Relaxed structures: CuAlTe2

Hydrostatic pressure was applied to CuAlTe2. The atoms and the lattice relaxed at each pressure.

CuAlTe2 (Pm), relaxed in r2SCAN+D3(BJ)-ATM+SOC:
{"group": "Pm", "cell": {"a": 4.094, "b": 4.086, "c": 6.349, "beta": 90.89}, "sites": [["Al", "1b", 0.5481, 0.5, 0.0011], ["Cu", "1a", 0.9988, 0, 0.9995], ["Te", "1a", 0.5159, 0, 0.2676], ["Te", "1b", 0.0478, 0.5, 0.7342]]}

CuAlTe2 (Pm), at 0.5 GPa, relaxed in r2SCAN+D3(BJ)-ATM+SOC:
{"group": "Pm", "cell": {"a": 4.081, "b": 4.074, "c": 6.236, "beta": 90.88}, "sites": [["Al", "1b", 0.5468, 0.5, 0.001], ["Cu", "1a", 0.0008, 0, 0.9997], ["Te", "1a", 0.5167, 0, 0.2726], ["Te", "1b", 0.0463, 0.5, 0.7291]]}

CuAlTe2 (Pm), at 1 GPa, relaxed in r2SCAN+D3(BJ):
{"group": "Pm", "cell": {"a": 4.062, "b": 4.057, "c": 6.107, "beta": 90.81}, "sites": [["Al", "1b", 0.5443, 0.5, 0.0009], ["Cu", "1a", 0.0045, 0, 0], ["Te", "1a", 0.5182, 0, 0.2783], ["Te", "1b", 0.0436, 0.5, 0.7233]]}

CuAlTe2 (Pm), at 1 GPa, relaxed in rVV10:
{"group": "Pm", "cell": {"a": 4.157, "b": 4.136, "c": 6.063, "beta": 91.62}, "sites": [["Al", "1b", 0.561, 0.5, 0.0018], ["Cu", "1a", 0.9822, 0, 0.998], ["Te", "1a", 0.5077, 0, 0.2843], ["Te", "1b", 0.0596, 0.5, 0.7183]]}

CuAlTe2 (Pm), at 1 GPa, relaxed in r2SCAN+D3(BJ)-ATM+SOC:
{"group": "Pm", "cell": {"a": 4.068, "b": 4.063, "c": 6.152, "beta": 90.84}, "sites": [["Al", "1b", 0.545, 0.5, 0.0009], ["Cu", "1a", 0.0035, 0, 0.9999], ["Te", "1a", 0.5178, 0, 0.2765], ["Te", "1b", 0.0442, 0.5, 0.7251]]}

CuAlTe2 (Pm), at 1.5 GPa, relaxed in r2SCAN+D3(BJ) (doubtful):
{"group": "Pm", "cell": {"a": 4.048, "b": 4.045, "c": 6.043, "beta": 90.66}, "sites": [["Al", "1b", 0.5409, 0.5, 0.0008], ["Cu", "1a", 0.0094, 0, 0.0002], ["Te", "1a", 0.5202, 0, 0.2814], ["Te", "1b", 0.0402, 0.5, 0.72]]}

CuAlTe2 (Pm), at 1.5 GPa, relaxed in rVV10:
{"group": "Pm", "cell": {"a": 4.144, "b": 4.124, "c": 6.007, "beta": 91.64}, "sites": [["Al", "1b", 0.5599, 0.5, 0.0017], ["Cu", "1a", 0.984, 0, 0.9982], ["Te", "1a", 0.5085, 0, 0.287], ["Te", "1b", 0.0582, 0.5, 0.7155]]}

CuAlTe2 (Pm), at 1.5 GPa, relaxed in r2SCAN+D3(BJ)-ATM+SOC:
{"group": "Pm", "cell": {"a": 4.056, "b": 4.051, "c": 6.084, "beta": 90.73}, "sites": [["Al", "1b", 0.5425, 0.5, 0.0008], ["Cu", "1a", 0.0071, 0, 0.0001], ["Te", "1a", 0.5192, 0, 0.2797], ["Te", "1b", 0.0418, 0.5, 0.7218]]}

CuAlTe2 (Pm), at 2 GPa, relaxed in r2SCAN+D3(BJ):
{"group": "Pm", "cell": {"a": 4.039, "b": 4.036, "c": 5.987, "beta": 90.71}, "sites": [["Al", "1b", 0.5415, 0.5, 0.0008], ["Cu", "1a", 0.0086, 0, 0.0003], ["Te", "1a", 0.5198, 0, 0.284], ["Te", "1b", 0.0407, 0.5, 0.7173]]}

CuAlTe2 (Pm), at 2 GPa, relaxed in rVV10:
{"group": "Pm", "cell": {"a": 4.131, "b": 4.113, "c": 5.959, "beta": 91.65}, "sites": [["Al", "1b", 0.5592, 0.5, 0.0016], ["Cu", "1a", 0.9853, 0, 0.9984], ["Te", "1a", 0.509, 0, 0.2893], ["Te", "1b", 0.0571, 0.5, 0.713]]}

CuAlTe2 (Pm), at 2 GPa, relaxed in r2SCAN+D3(BJ)-ATM+SOC:
{"group": "Pm", "cell": {"a": 4.045, "b": 4.041, "c": 6.025, "beta": 90.71}, "sites": [["Al", "1b", 0.5414, 0.5, 0.0008], ["Cu", "1a", 0.0087, 0, 0.0002], ["Te", "1a", 0.5199, 0, 0.2825], ["Te", "1b", 0.0406, 0.5, 0.7189]]}
